Relaxed structures: Ru6CoAg

One point defect at a time was put into Ru6CoAg: Co vacancy; Ag-on-Co antisite. The perfect cell has 32 atoms. Its lattice was held, and the atoms relaxed.

A neutral Co vacancy in Ru6CoAg (P4/mmm), 32-atom cell, relaxed in r2SCAN:
{"group": "I4/mmm", "cell": {"a": 7.548, "c": 15.159}, "sites": [["Ag", "4d", 0, 0.5, 0.25], ["Ag", "4e", 0, 0, 0.2515], ["Co", "2a", 0, 0, 0], ["Co", "4c", 0, 0.5, 0], ["Ru", "8f", 0.25, 0.25, 0.25], ["Ru", "8h", 0.2482, 0.2482, 0], ["Ru", "16n", 0, 0.2468, 0.3849], ["Ru", "16n", 0, 0.2493, 0.1194]]}

A neutral Co vacancy in Ru6CoAg (P4/mmm), 32-atom cell, relaxed in PBEsol:
{"group": "I4/mmm", "cell": {"a": 7.513, "c": 15.085}, "sites": [["Ag", "4d", 0, 0.5, 0.25], ["Ag", "4e", 0, 0, 0.2514], ["Co", "2a", 0, 0, 0], ["Co", "4c", 0, 0.5, 0], ["Ru", "8f", 0.25, 0.25, 0.25], ["Ru", "8h", 0.2485, 0.2485, 0], ["Ru", "16n", 0, 0.247, 0.3843], ["Ru", "16n", 0, 0.2493, 0.1196]]}

A neutral Ag-on-Co antisite in Ru6CoAg (P4/mmm), 32-atom cell, relaxed in r2SCAN:
{"group": "I4/mmm", "cell": {"a": 7.548, "c": 15.159}, "sites": [["Ag", "2b", 0, 0, 0.5], ["Ag", "4d", 0, 0.5, 0.25], ["Ag", "4e", 0, 0, 0.2504], ["Co", "2a", 0, 0, 0], ["Co", "4c", 0, 0.5, 0], ["Ru", "8f", 0.25, 0.25, 0.25], ["Ru", "8h", 0.2411, 0.2411, 0], ["Ru", "16n", 0, 0.2524, 0.118], ["Ru", "16n", 0, 0.2575, 0.3787]]}

A neutral Ag-on-Co antisite in Ru6CoAg (P4/mmm), 32-atom cell, relaxed in PBEsol:
{"group": "I4/mmm", "cell": {"a": 7.513, "c": 15.085}, "sites": [["Ag", "2b", 0, 0, 0.5], ["Ag", "4d", 0, 0.5, 0.25], ["Ag", "4e", 0, 0, 0.2504], ["Co", "2a", 0, 0, 0], ["Co", "4c", 0, 0.5, 0], ["Ru", "8f", 0.25, 0.25, 0.25], ["Ru", "8h", 0.2421, 0.2421, 0], ["Ru", "16n", 0, 0.2516, 0.1185], ["Ru", "16n", 0, 0.257, 0.3786]]}
